Relaxed structures: AlBAs2

In AlBAs2, one As atom in 16 (site 1 of 3) was replaced by P, Se or Te. All runs used one cell of 32 atoms, in which the atoms and the lattice relaxed.

AlBAs2 (I212121), relaxed in PBEsol (VASP):
{"group": "I2_12_12_1", "cell": {"a": 5.247, "b": 5.368, "c": 20.285}, "sites": [["Al", "4c", 0, 0.25, 0.0672], ["Al", "4c", 0, 0.25, 0.8082], ["As", "4a", 0.186, 0, 0.25], ["As", "4b", 0.25, 0.0331, 0.5], ["As", "8d", 0.2342, 0.4506, 0.6259], ["B", "4c", 0, 0.25, 0.3151], ["B", "4c", 0, 0.25, 0.5597]]}

P substituting for As (site 1 of 3) in AlBAs2 (I212121), 1 in 16, relaxed in PBEsol (VASP):
32
Lattice="5.2284 5.3546 0.0087 -5.229 5.3552 -0.0058 -2.6003 2.6803 10.1094" pbc="T T T"
As 1.316 2.847 0.015
As -1.315 5.189 0.015
As 3.917 5.162 0.017
As 1.281 8.209 0.024
B 0.003 4.019 1.206
B -0.052 9.338 1.263
Al -2.584 6.729 1.403
Al 2.615 6.696 1.36
As -1.221 2.942 2.543
As -4.008 5.088 2.546
As 1.234 5.087 2.548
P -1.229 8.32 2.542
B -2.611 4.02 3.737
B -2.552 9.341 3.693
Al -0.024 6.742 3.826
Al -5.215 6.703 3.876
As -1.628 5.368 5.038
As -3.553 8.032 5.04
As 1.637 8.033 5.049
As -1.624 10.701 5.042
Al 0.021 4.021 6.209
Al 0.013 9.378 6.249
B -2.603 6.69 6.374
B 2.612 6.684 6.359
As -6.445 7.768 7.537
As -3.993 5.621 7.589
As 1.233 5.613 7.567
As -1.214 7.765 7.571
Al -2.593 4.006 8.764
Al -2.605 9.37 8.754
B -5.237 6.708 8.915
B 0.011 6.69 8.909

Se substituting for As (site 1 of 3) in AlBAs2 (I212121), 1 in 16, relaxed in PBEsol (VASP):
32
Lattice="5.2718 5.3905 -0.0056 -5.2927 5.4111 0.0226 -2.6747 2.7219 10.0139" pbc="T T T"
As 1.331 2.878 0.02
As 3.968 5.211 0
B -0.017 4.046 1.195
B 0.044 9.478 1.164
Al 2.647 6.748 1.35
Al -2.666 6.72 1.355
As -1.248 2.981 2.537
As 1.213 5.142 2.491
Se -1.245 8.369 2.542
As -4.069 5.14 2.555
B -2.661 4.059 3.709
B -2.793 9.522 3.792
Al 0.002 6.702 3.857
Al -5.328 6.753 3.87
As -1.702 5.424 5.007
As -3.674 8.096 5.042
As 1.614 8.114 4.999
As -1.721 10.813 5.042
Al -0.027 4.08 6.151
Al -0.034 9.467 6.179
B -2.66 6.768 6.332
B 2.59 6.76 6.308
As -4.068 5.687 7.512
As 1.196 5.681 7.493
As -1.26 7.849 7.509
As -6.552 7.863 7.493
Al -2.645 4.064 8.666
Al -2.679 9.472 8.653
B -5.314 6.786 8.819
B -0.029 6.762 8.827
As -3.992 7.953 10.018
As -1.352 10.991 10.007

Te substituting for As (site 1 of 3) in AlBAs2 (I212121), 1 in 16, relaxed in PBEsol (VASP):
32
Lattice="5.3295 5.4371 -0.0127 -5.3131 5.4211 0.0172 -2.6868 2.7147 10.017" pbc="T T T"
B 0.113 9.566 1.097
B -0.006 4.073 1.196
Al -2.756 6.678 1.241
Al 2.685 6.799 1.359
As -1.244 2.994 2.527
As 1.237 5.175 2.488
As -4.085 5.155 2.55
Te -1.216 8.352 2.55
B -2.662 4.064 3.701
B -2.79 9.57 3.807
Al -5.349 6.778 3.872
Al 0.113 6.624 4.035
As -1.719 5.41 5.035
As -3.697 8.138 5.047
As 1.692 8.17 5.02
As -1.696 10.877 5.038
Al -0.035 4.083 6.199
Al -0.009 9.507 6.155
B -2.672 6.796 6.322
B 2.66 6.812 6.329
As -4.089 5.699 7.472
As 1.226 5.722 7.484
As -6.57 7.869 7.526
As -1.25 7.884 7.484
Al -2.675 4.088 8.64
Al -2.665 9.513 8.644
B -5.309 6.773 8.805
B -0.009 6.805 8.811
As -1.362 5.639 9.994
As -3.985 7.952 9.985
As 1.322 7.997 9.989
As -1.298 11.036 9.976
